Crystal record: LiCuSc2Se4 (I-42m)

LiCuSc2Se4 was derived from LiCuAl2Se4 (I-42m) by replacing Al by Sc.

Method
The geometry is from HSE06 (our DFT code, 420 eV cutoff) under symmetry constraints. Values from r2SCAN (our DFT code), the machine-learned potential PET-OMat-S and OFR2 (VASP) follow a separate relaxation.

Computing times, on virtual CPUs of a shared AMD EPYC server
Method | k-points | One run
HSE06 (our DFT code) | 4×4×4 | 74 s on 2 CPUs
r2SCAN (our DFT code) | 7×7×7 | 87 s on 1 CPU
OFR2 (VASP) | 7×7×7 | not given
sX-LDA (VASP) | 3×3×3 | not given
PET-OMat-S | n/a | under 1 s on 1 CPU
One run is the wall time to compute the 8-atom cell from scratch, at fixed geometry with those k-points, plus any analysis of its bands, orbitals and charges, which differs between methods. Semilocal runs correct the energies, forces and stresses of HSE06 (our DFT code) and sX-LDA (VASP) for a coarse k-mesh, and a single run's time leaves them out.

OFR2 is an orbital-free form of r2SCAN, made for metals, which takes the density's Laplacian in place of the kinetic energy density. OFR2 typically makes a semiconductor's gap 1.0 eV too narrow.

Structure
data_LiCuSc2Se4
_symmetry_space_group_name_H-M 'I-42m'
_symmetry_Int_Tables_number 121
_cell_length_a 5.935
_cell_length_b 5.935
_cell_length_c 11.549
_cell_angle_alpha 90
_cell_angle_beta 90
_cell_angle_gamma 90
loop_
_atom_site_label
_atom_site_fract_x
_atom_site_fract_y
_atom_site_fract_z
Li1 0 0 0
Sc1 0 0.5 0.25
Cu1 0 0 0.5
Se1 0.2561 0.2561 0.1211

Li has 4 Se at 2.56 Å; Sc has 4 Se at 2.57 Å; Cu has 4 Se at 2.48 Å.

Stability
At 0 K, HSE06 finds no imaginary vibration at the zone centre.

Properties
Property | Method and value
Band gap (eV) | HSE06 gives 2.65, r2SCAN gives 1.75, OFR2 gives 1.65
Formation energy (eV/atom) | HSE06 gives −1.400, r2SCAN gives −1.393, PET-OMat-S gives −1.197, OFR2 gives −1.257
Volume per atom (Å³) | HSE06 gives 25.42, r2SCAN gives 25.17, PET-OMat-S gives 25.60, OFR2 gives 24.52
Bulk modulus (GPa) | PET-OMat-S gives 44
Harmonic-mean electron mass (m_e) | r2SCAN gives 1.331
Shear modulus (GPa) | PET-OMat-S gives 10
Debye temperature from elasticity (K) | PET-OMat-S gives 186

In HSE06 the gap is nearly direct.